Crystal record: Ba2Li3Al (Cm)

This crystal was modelled from Ba2Zn3Al (Cm) by replacing Zn by Li.

How was it computed?
The geometry is from PBEsol (our DFT code, 420 eV cutoff) under symmetry constraints.

Computing times, on virtual CPUs of a shared AMD EPYC server
Method | k-points | One run
PBEsol (our DFT code) | 9×9×6 | 79 s on 1 CPU
r2SCAN (GPAW) | 9×9×6 | not given
HSE06 (our DFT code) | 9×9×6 | 2.7 min on 8 CPUs
One run is the wall time to compute the 6-atom cell from scratch, at fixed geometry with those k-points, plus any analysis of its bands, orbitals and charges, which differs between methods.

Where are the atoms?
Monoclinic, Cm (No. 8), with a = 11.523 Å, b = 5.304 Å, c = 8.350 Å, β = 133.5°
Al 2a (0.2708, 0, 0.565)
Li 2a (0.6189, 0, 0.433), 2a (0.5960, 0, 0.764), 2a (0.2942, 0, 0.923)
Ba 2a (0.0068, 0, 0.979), 2a (0.8836, 0, 0.374)

What is known of its stability?
At 0 K, PBEsol finds no imaginary vibration at the zone centre.

What does the calculation predict?
Property | PBEsol
Formation energy (eV/atom) | −0.029
Volume per atom (Å³) | 30.87
Bulk modulus (GPa) | 15
Shear modulus (GPa) | 8
Debye temperature from elasticity (K) | 171
Highest TO phonon at Γ (cm⁻¹) | 283

It has no band gap in PBEsol. It has none in HSE06 either. The machine-learned potential PET-MAD-S 1.6 has no result, as it relaxes the crystal to another structure.